Relaxed structures: YTiO

In YTiO, every O atom was replaced by C, N, S or Se. Each began in the structure of YTiO, and the atoms and the lattice relaxed within its symmetry.

YTiO (P4/nmm), relaxed in TM (VASP):
{"group": "P4/nmm", "origin": 2, "cell": {"a": 3.415, "c": 7.903}, "sites": [["O", "2c", 0.25, 0.25, 0.139], ["Ti", "2c", 0.25, 0.25, 0.4276], ["Y", "2c", 0.25, 0.25, 0.8346]]}

YTiC (P4/nmm), relaxed in PBEsol (our DFT code):
{"group": "P4/nmm", "origin": 2, "cell": {"a": 3.522, "c": 8.294}, "sites": [["C", "2c", 0.25, 0.25, 0.1665], ["Ti", "2c", 0.25, 0.25, 0.3994], ["Y", "2c", 0.25, 0.25, 0.8517]]}

YTiC (P4/nmm), relaxed in TM (VASP):
{"group": "P4/nmm", "origin": 2, "cell": {"a": 3.541, "c": 8.344}, "sites": [["C", "2c", 0.25, 0.25, 0.1657], ["Ti", "2c", 0.25, 0.25, 0.3996], ["Y", "2c", 0.25, 0.25, 0.8511]]}

YTiC (P4/nmm), relaxed in HSE06 (our DFT code):
{"group": "P4/nmm", "origin": 2, "cell": {"a": 3.559, "c": 8.323}, "sites": [["C", "2c", 0.25, 0.25, 0.1682], ["Ti", "2c", 0.25, 0.25, 0.3982], ["Y", "2c", 0.25, 0.25, 0.8508]]}

YTiN (P4/nmm), relaxed in PBEsol (our DFT code):
{"group": "P4/nmm", "origin": 2, "cell": {"a": 3.424, "c": 8.023}, "sites": [["N", "2c", 0.25, 0.25, 0.1567], ["Ti", "2c", 0.25, 0.25, 0.4032], ["Y", "2c", 0.25, 0.25, 0.8538]]}

YTiN (P4/nmm), relaxed in TM (VASP):
{"group": "P4/nmm", "origin": 2, "cell": {"a": 3.445, "c": 8.092}, "sites": [["N", "2c", 0.25, 0.25, 0.1556], ["Ti", "2c", 0.25, 0.25, 0.4038], ["Y", "2c", 0.25, 0.25, 0.8531]]}

YTiN (P4/nmm), relaxed in HSE06 (our DFT code):
{"group": "P4/nmm", "origin": 2, "cell": {"a": 3.441, "c": 8.071}, "sites": [["N", "2c", 0.25, 0.25, 0.158], ["Ti", "2c", 0.25, 0.25, 0.4024], ["Y", "2c", 0.25, 0.25, 0.8534]]}

YTiS (P4/nmm), spin-polarized, unstable to distortion according to a learned potential, relaxed in PBEsol (our DFT code):
{"group": "P4/nmm", "origin": 2, "cell": {"a": 3.758, "c": 8.46}, "sites": [["S", "2c", 0.25, 0.25, 0.1446], ["Ti", "2c", 0.25, 0.25, 0.4415], ["Y", "2c", 0.25, 0.25, 0.8137]]}

YTiS (P4/nmm), spin-polarized, unstable to distortion according to a learned potential, relaxed in TM (VASP):
{"group": "P4/nmm", "origin": 2, "cell": {"a": 3.777, "c": 8.587}, "sites": [["S", "2c", 0.25, 0.25, 0.1408], ["Ti", "2c", 0.25, 0.25, 0.4394], ["Y", "2c", 0.25, 0.25, 0.8078]]}

YTiS (P4/nmm), spin-polarized, unstable to distortion according to a learned potential, relaxed in HSE06 (our DFT code):
{"group": "P4/nmm", "origin": 2, "cell": {"a": 3.783, "c": 8.622}, "sites": [["S", "2c", 0.25, 0.25, 0.142], ["Ti", "2c", 0.25, 0.25, 0.4398], ["Y", "2c", 0.25, 0.25, 0.809]]}

YTiSe (P4/nmm), spin-polarized, unstable to distortion according to a learned potential, relaxed in PBEsol (our DFT code):
{"group": "P4/nmm", "origin": 2, "cell": {"a": 3.848, "c": 8.806}, "sites": [["Se", "2c", 0.25, 0.25, 0.1378], ["Ti", "2c", 0.25, 0.25, 0.4436], ["Y", "2c", 0.25, 0.25, 0.7946]]}

YTiSe (P4/nmm), spin-polarized, unstable to distortion according to a learned potential, relaxed in TM (VASP):
{"group": "P4/nmm", "origin": 2, "cell": {"a": 3.862, "c": 8.93}, "sites": [["Se", "2c", 0.25, 0.25, 0.1361], ["Ti", "2c", 0.25, 0.25, 0.4419], ["Y", "2c", 0.25, 0.25, 0.7912]]}

YTiSe (P4/nmm), spin-polarized, unstable to distortion according to a learned potential, relaxed in HSE06 (our DFT code):
{"group": "P4/nmm", "origin": 2, "cell": {"a": 3.871, "c": 8.997}, "sites": [["Se", "2c", 0.25, 0.25, 0.138], ["Ti", "2c", 0.25, 0.25, 0.4426], ["Y", "2c", 0.25, 0.25, 0.7921]]}

YTiC (P4/nmm), held on the lattice of YTiO, relaxed in r2SCAN (our DFT code):
{"group": "P4/nmm", "origin": 2, "cell": {"a": 3.414, "c": 7.924}, "sites": [["C", "2c", 0.25, 0.25, 0.1657], ["Ti", "2c", 0.25, 0.25, 0.4049], ["Y", "2c", 0.25, 0.25, 0.8496]]}

YTiC (P4/nmm), held on the lattice of YTiO, relaxed in PBEsol (our DFT code):
{"group": "P4/nmm", "origin": 2, "cell": {"a": 3.384, "c": 7.837}, "sites": [["C", "2c", 0.25, 0.25, 0.1648], ["Ti", "2c", 0.25, 0.25, 0.4063], ["Y", "2c", 0.25, 0.25, 0.8491]]}

YTiC (P4/nmm), held on the lattice of YTiO, relaxed in TM (VASP):
{"group": "P4/nmm", "origin": 2, "cell": {"a": 3.415, "c": 7.904}, "sites": [["C", "2c", 0.25, 0.25, 0.1637], ["Ti", "2c", 0.25, 0.25, 0.4056], ["Y", "2c", 0.25, 0.25, 0.8489]]}

YTiC (P4/nmm), held on the lattice of YTiO, relaxed in HSE06 (our DFT code):
{"group": "P4/nmm", "origin": 2, "cell": {"a": 3.412, "c": 7.892}, "sites": [["C", "2c", 0.25, 0.25, 0.1663], ["Ti", "2c", 0.25, 0.25, 0.4039], ["Y", "2c", 0.25, 0.25, 0.8496]]}
